Crystal record: AuPb2Ge2 (Aea2)

AuPb2Ge2 was modelled from AuPb2Sn2 (Aea2; itself made from AuSn4 by substitution) by replacing Sn by Ge.

We optimised the atoms and lattice with plane-wave PBE in VASP, keeping the symmetry. For comparison we relaxed it with the machine-learned potential SevenNet-0.

Computing times, on virtual CPUs of a shared server
Method | k-points | One run
PBE (VASP) | 5×6×6 | not given
r2SCAN (GPAW) | 5×6×6 | 4.9 min on 8 CPUs
SevenNet-0 | n/a | under 1 s on 1 CPU
One run is the wall time to compute the 10-atom cell from scratch, at fixed geometry with those k-points, plus any analysis of its bands, orbitals and charges, which differs between methods.

The density of states is a broadened average over interpolated bands, and can be 20% or more from the value at the Fermi level itself.

The crystal is orthorhombic (Aea2). Its primitive cell in fractional coordinates:
a, b, c = 6.681, 6.513, 6.513 Å; α, β, γ = 61.11°, 90°, 90°
Ge 0.1402 0.4676 0.7359
Ge 0.8598 0.7359 0.4676
Ge 0.3598 0.9676 0.2359
Ge 0.6402 0.2359 0.9676
Au 0 0.0507 0.0507
Au 0.5 0.5507 0.5507
Pb 0.3293 0.0383 0.6673
Pb 0.6707 0.6673 0.0383
Pb 0.1707 0.5383 0.1673
Pb 0.8293 0.1673 0.5383

At 0 K, SevenNet-0 finds a vibration that is very soft or unstable. In PBE it is unstable against its elements.

Method | Formation energy (eV/atom) | Volume per atom (Å³) | Bulk modulus (GPa) | Density of states at E_F (states/eV per atom)
PBE | 0.056 | 24.82 | n/a | 0.45
SevenNet-0 | 0.046 | 24.86 | 48 | n/a

It has no band gap in PBE, and the states at the Fermi level are mainly Ge p and Pb p.